Relaxed structures: AuAl2Bi2

A uniaxial stress strained AuAl2Bi2 along [001]. Positive strain is tensile. Indices refer to the conventional cell of the ordered crystal (C2/c). The atoms and the rest of the lattice relaxed, so that the only stress is the imposed one.

AuAl2Bi2 (C2/c), -1% uniaxial strain along [001], relaxed in PBEsol (GPAW):
{"group": "C2/c", "cell": {"a": 11.737, "b": 6.266, "c": 6.364, "beta": 94.94}, "sites": [["Al", "8f", 0.1163, 0.0796, 0.5892], ["Au", "4e", 0, 0.2146, 0.25], ["Bi", "8f", 0.1502, 0.4294, 0.9046]]}

AuAl2Bi2 (C2/c), -0.5% uniaxial strain along [001], relaxed in PBEsol (GPAW):
{"group": "C2/c", "cell": {"a": 11.725, "b": 6.255, "c": 6.396, "beta": 95.0}, "sites": [["Al", "8f", 0.116, 0.0809, 0.5894], ["Au", "4e", 0, 0.2138, 0.25], ["Bi", "8f", 0.1503, 0.43, 0.9053]]}

AuAl2Bi2 (C2/c), +0.5% uniaxial strain along [001], relaxed in PBEsol (GPAW):
{"group": "C2/c", "cell": {"a": 11.694, "b": 6.234, "c": 6.461, "beta": 95.1}, "sites": [["Al", "8f", 0.1155, 0.0838, 0.59], ["Au", "4e", 0, 0.2122, 0.25], ["Bi", "8f", 0.1504, 0.4311, 0.9068]]}

AuAl2Bi2 (C2/c), +1% uniaxial strain along [001], relaxed in PBEsol (GPAW):
{"group": "C2/c", "cell": {"a": 11.674, "b": 6.224, "c": 6.493, "beta": 95.15}, "sites": [["Al", "8f", 0.1152, 0.0854, 0.5903], ["Au", "4e", 0, 0.2114, 0.25], ["Bi", "8f", 0.1504, 0.4317, 0.9075]]}

AuAl2Bi2 (C2/c), +1% uniaxial strain along [001], other dimensions held, relaxed in PBEsol (GPAW):
{"group": "C2/c", "cell": {"a": 11.712, "b": 6.244, "c": 6.493, "beta": 95.11}, "sites": [["Al", "8f", 0.1152, 0.0845, 0.5898], ["Au", "4e", 0, 0.2112, 0.25], ["Bi", "8f", 0.1505, 0.432, 0.9068]]}
